Trigonal K2TlAsF6 from first principles

K2TlAsF6 was modelled from K2TlAsCl6 (R3) by replacing Cl by F.

Method
Structure relaxed by r2SCAN in our DFT code. Also run on that structure: the hybrid HSE06 (our DFT code). Relaxed separately: PBEsol (our DFT code) and the machine-learned potential SevenNet-l3i5.

Computing times, on virtual CPUs of a shared AMD EPYC server
Method | k-points | One run
r2SCAN (our DFT code) | 5×5×5 | 44 s on 1 CPU
PBEsol (our DFT code) | 5×5×5 | 39 s on 1 CPU
MS-PBEl (VASP) | 5×5×5 | not given
DSH (VASP) | 3×3×3 | not given
HSE06 (our DFT code) | 3×3×3 | 46 s on 1 CPU
SevenNet-l3i5 | n/a | under 1 s on 1 CPU
One run is the wall time to compute the 10-atom cell from scratch, at fixed geometry with those k-points, plus any analysis of its bands, orbitals and charges, which differs between methods. One run of DSH (VASP) leaves out the run for its permittivity.

Spin-orbit coupling is left out of the properties listed below, though the crystal holds Tl.

Structure
The crystal is trigonal, R3 (No. 146, hexagonal axes), with a = 6.635 Å, c = 14.657 Å. Its sites are F 9b (0.3595, 0.0614, 0.2291), 9b (0.1066, 0.6454, 0.0298); K 3a (0, 0, 0.0233), 3a (0, 0, 0.5332); As 3a (0, 0, 0.2867); Tl 3a (0, 0, 0.7872). K has 6 F at 2.57 to 2.88 Å; Tl has 6 F at 2.50 to 2.92 Å; As has 6 F at 1.82 to 2.37 Å.

Stability
At 0 K, r2SCAN finds no imaginary vibration at the zone centre, though PBEsol finds it unstable against strain.

Properties
Property | r2SCAN | HSE06 | PBEsol | SevenNet-l3i5
Band gap (eV) | 4.65 | 5.40 | 3.91 | n/a
Formation energy (eV/atom) | −2.464 | n/a | −2.305 | −2.386
Volume per atom (Å³) | 18.63 | n/a | 18.77 | 19.77
Mean static permittivity | 19.6 | n/a | 26.5 | n/a
Harmonic-mean electron mass (m_e) | 0.886 | n/a | 0.901 | n/a
Harmonic-mean hole mass (m_e) | 1.67 | n/a | 1.19 | n/a
Long-wavelength refractive index | 1.59 | n/a | 1.64 | n/a
Highest TO phonon at Γ (cm⁻¹) | 561 | n/a | 505 | 445

In r2SCAN the gap is indirect. The hybrid DSH in the program VASP disagrees on the band gap, giving 7.49 eV.